Crystal record: W2Co3Cu (R-3m)

This crystal was derived from Nb2Co3Cu (R-3m; itself made from NbCo2 by substitution) by replacing Nb by W.

How was it computed?
Structure relaxed by r2SCAN in our DFT code. Relaxed separately: the hybrid HSE06 (our DFT code), PBEsol (our DFT code) and the machine-learned potential PET-OMat-S.

Computing times, on virtual CPUs of a shared AMD EPYC server
Method | k-points | One run
r2SCAN (our DFT code) | 9×9×9 | 69 s on 1 CPU
PBEsol (our DFT code) | 9×9×9 | 72 s on 1 CPU
LAK (VASP) | 9×9×9 | not given
mBEEF (VASP) | 9×9×9 | not given
HSE12 (our DFT code) | 7×7×7 | 66 s on 8 CPUs
HSE06 (our DFT code) | 7×7×7 | 50 s on 8 CPUs
PET-OMat-S | n/a | under 1 s on 1 CPU
PBEsol+DMFT (w2dynamics) | 12×12×12 | not given
One run is the wall time to compute the 6-atom cell from scratch, at fixed geometry with those k-points, plus any analysis of its bands, orbitals and charges, which differs between methods. DMFT's k-points and times are for primitive cells, which can have fewer atoms, and one run covers its bands and all the iterations of its loop.

r2SCAN tends to overstate a metal's moments. HSE06 tends to make a metal's bands too wide and its moments too large, so a GGA is often nearer to measurement. The density of states is a broadened average over interpolated bands, and can be 20% or more from the value at the Fermi level itself. The spins were started parallel, and another order may lie lower.

Where are the atoms?
The crystal is trigonal, R-3m (No. 166, hexagonal axes), with a = 4.671 Å, c = 11.840 Å. Its sites are Co 9d (0, 1/2, 1/2); Cu 3a (0, 0, 0); W 6c (0, 0, 0.3768).

What is known of its stability?
At 0 K, PBEsol finds a vibration that is very soft or unstable, though the hybrid HSE12 in our DFT code finds no imaginary vibration at the zone centre. In r2SCAN it is unstable against its elements.

What does the calculation predict?
Formation energy (eV/atom): r2SCAN gives 0.134, HSE06 gives 0.145, PBEsol gives 0.087, PET-OMat-S gives 0.124
Spin moment per atom (μB): r2SCAN gives 1.07, HSE06 gives 1.15, PBEsol gives 0.22
Volume per atom (Å³): r2SCAN gives 12.43, HSE06 gives 12.68, PBEsol gives 11.83, PET-OMat-S gives 12.28
Bulk modulus (GPa): r2SCAN gives 253, HSE06 gives 240, PBEsol gives 294, PET-OMat-S gives 236
Density of states at E_F (states/eV per atom): r2SCAN gives 0.86, HSE06 gives 0.36, PBEsol gives 1.30
Shear modulus (GPa): r2SCAN gives 105, HSE06 gives 106, PBEsol gives 142, PET-OMat-S gives 118

It has no band gap in r2SCAN, and the states at the Fermi level are mainly Co d and W d. It has none in HSE12 or HSE06 either. Dynamical mean-field theory (PBEsol+DMFT in w2dynamics; U = 7.3 eV and J = 0.88 eV on Co d; U = 9.4 eV and J = 0.98 eV on Cu d) describes the paramagnet at 600 K. Such results depend on U and J. The paramagnet is a Fermi liquid. It has a mass enhancement of 1.6 and no large unscreened d moment.